GeVN2F2 (Pm)

GeVN2F2 was derived from HfTiN2F2 (Pm; itself made from TiO2 by substitution) by replacing Ti by V, then replacing Hf by Ge.

Method
The DFT code relaxed the cell in PBEsol, with the DFT code's soft PAW datasets, plane waves to 420 eV, Gaussian smearing of 0.1 eV. That geometry also served for r2SCAN. A copy was also relaxed with the machine-learned potential PET-OMat-S.

Computing times, on virtual CPUs of a shared Intel Xeon (Granite Rapids) server
Method | k-points | One run
PBEsol | 8×12×8 | 2.3 min on 4 CPUs
r2SCAN | 8×12×8 | 2.1 min on 4 CPUs
HSE03 | 5×7×5 | 5.3 min on 2 CPUs
PET-OMat-S | n/a | under 1 s on 1 CPU
One run is the wall time to compute the 6-atom cell from scratch, at fixed geometry with those k-points, plus any analysis of its bands, orbitals and charges, which differs between methods.

A machine-learned potential finds that this structure, once disturbed, distorts and gains at least 77 meV per atom. The density of states is a broadened average over interpolated bands, and can be 20% or more from the value at the Fermi level itself. Bulk GeVN2F2 was computed with parallel spins. At its relaxed geometry under PBEsol, the lower of two antiparallel starts ends within 15 meV per magnetic atom, so the true order is left open.

Structure
The crystal is monoclinic (Pm). Its primitive cell in extended XYZ format, in Å:
6
Lattice="4.7387 0 -0.2984 0 2.8937 0 -0.3265 0 5.0883" pbc="T T T"
N 1.15 1.447 3.336
N 0.863 0 0.859
F 3.523 0 3.879
F 3.078 1.447 1.698
V 1.889 0 2.402
Ge 0.2 1.447 4.889

Properties
Property | Method and value
Band gap (eV) | PBEsol gives 0.00, r2SCAN gives 0.52
Formation energy (eV/atom) | PBEsol gives −1.263
Spin moment per atom (μB) | PBEsol gives 0.16, r2SCAN gives 0.17
Volume per atom (Å³) | PBEsol gives 11.58, PET-OMat-S gives 11.56
Density of states at E_F (states/eV per atom) | PBEsol gives 0.33

It has no band gap in PBEsol, and the states at the Fermi level are mainly V d.

Stability
At 0 K, PET-OMat-S finds it unstable, with imaginary vibration at the zone centre (down to 60i cm⁻¹).